Relaxed structures: Ga8As5Sb3

In Ga8As5Sb3, every Ga atom was replaced by Al or In. Each began in the structure of Ga8As5Sb3, and the atoms and the lattice relaxed within its symmetry.

In8As5Sb3 (Cm), relaxed in PBE (GPAW):
{"group": "Cm", "cell": {"a": 14.866, "b": 4.485, "c": 15.523, "beta": 100.09}, "sites": [["As", "2a", 0.0616, 0.5, 0.0931], ["As", "2a", 0.3089, 0, 0.2151], ["As", "2a", 0.3112, 0.5, 0.4676], ["As", "2a", 0.3137, 0, 0.72], ["As", "2a", 0.3146, 0.5, 0.9728], ["In", "2a", 0.2464, 0.5, 0.1249], ["In", "2a", 0.256, 0, 0.374], ["In", "2a", 0.258, 0.5, 0.6266], ["In", "2a", 0.2603, 0, 0.8787], ["In", "2a", 0.4924, 0, 0.2394], ["In", "2a", 0.4929, 0.5, 0.4961], ["In", "2a", 0.4954, 0, 0.7517], ["In", "2a", 0.498, 0.5, 0.0082], ["Sb", "2a", 0.0612, 0, 0.3384], ["Sb", "2a", 0.0635, 0.5, 0.5939], ["Sb", "2a", 0.0657, 0, 0.8495]]}

Al8As5Sb3 (Cm), held on the lattice of Ga8As5Sb3, relaxed in PBE (GPAW):
{"group": "Cm", "cell": {"a": 13.925, "b": 4.203, "c": 14.545, "beta": 100.1}, "sites": [["Al", "2a", 0.2464, 0.5, 0.1247], ["Al", "2a", 0.2566, 0, 0.3738], ["Al", "2a", 0.2588, 0.5, 0.6267], ["Al", "2a", 0.2613, 0, 0.8792], ["Al", "2a", 0.4919, 0.5, 0.4959], ["Al", "2a", 0.4919, 0, 0.2381], ["Al", "2a", 0.4945, 0, 0.7519], ["Al", "2a", 0.4982, 0.5, 0.0094], ["As", "2a", 0.0619, 0.5, 0.0931], ["As", "2a", 0.3086, 0, 0.2147], ["As", "2a", 0.3109, 0.5, 0.4674], ["As", "2a", 0.3135, 0, 0.72], ["As", "2a", 0.3152, 0.5, 0.9732], ["Sb", "2a", 0.061, 0, 0.3377], ["Sb", "2a", 0.0637, 0.5, 0.5939], ["Sb", "2a", 0.0658, 0, 0.8502]]}
